MnPt3Pd (Imm2)

MnPt3Pd was built from FeCo3Pd (Imm2; itself made from Co by substitution) by replacing Fe by Mn, then replacing Co by Pt.

We optimised the atoms and lattice with plane-wave PBEsol in our DFT code, keeping the symmetry. For comparison we relaxed it with the hybrid HSE06 (our DFT code) and the machine-learned potential MACE-MPA-0.

Computing times, on virtual CPUs of a shared AMD EPYC server
Method | k-points | One run
PBEsol (our DFT code) | 13×13×13 | 2.9 min on 2 CPUs
r2SCAN-L (VASP) | 13×13×13 | not given
r2SCAN (GPAW) | 13×13×13 | not given
HSE06 (our DFT code) | 11×11×11 | 7.3 min on 16 CPUs
MACE-MPA-0 | n/a | under 1 s on 1 CPU
PBEsol+DMFT (w2dynamics) | 12×12×12 | not given
One run is the wall time to compute the 5-atom cell from scratch, at fixed geometry with those k-points, plus any analysis of its bands, orbitals and charges, which differs between methods. DMFT's k-points and times are for primitive cells, which can have fewer atoms, and one run covers its bands and all the iterations of its loop.

The formation energy's elemental references include antiferromagnetic fcc Mn. HSE06 tends to make a metal's bands too wide and its moments too large, so a GGA is often nearer to measurement. The density of states is a broadened average over interpolated bands, and can be 20% or more from the value at the Fermi level itself. Bulk MnPt3Pd was computed with parallel spins. At its relaxed geometry under PBEsol, the lower of two antiparallel starts ends about 180 meV per magnetic atom lower, so the moment, gap and stability given are not the ground state's.

Property | PBEsol | HSE06 | MACE-MPA-0
Formation energy (eV/atom) | −0.154 | n/a | −0.226
Spin moment per atom (μB) | 0.81 | 1.17 | n/a
Volume per atom (Å³) | 14.59 | n/a | 15.28
Bulk modulus (GPa) | n/a | n/a | 206
Density of states at E_F (states/eV per atom) | 1.32 | 0.47 | n/a

It has no band gap in PBEsol. It has none in HSE06 either. The hybrid HSE12s in our DFT code has no result, as it relaxes the parent to another structure. Dynamical mean-field theory (PBEsol+DMFT in w2dynamics; U = 6 eV and J = 0.76 eV on Mn d; U = 5.1 eV and J = 0.7 eV on Pd d) describes the paramagnet at 600 K. Such results depend on U and J. The paramagnet is a metal whose carriers scatter off the localised d electrons of Mn, so no mass enhancement is given. It has unscreened d moments of up to 3.8 μB.

At 0 K, MACE-MPA-0 finds no imaginary vibration in a supercell of 40 atoms.

The crystal is orthorhombic (Imm2). Its primitive cell in extended XYZ format, in Å:
5
Lattice="-2.7668 0 0 0 3.8038 0 1.3834 -1.9019 -6.9308" pbc="T T T"
Mn -1.383 1.902 -4.161
Pt 0 0 -5.497
Pt 0 0 -2.825
Pt -1.383 1.902 -1.381
Pd -1.383 1.902 -6.928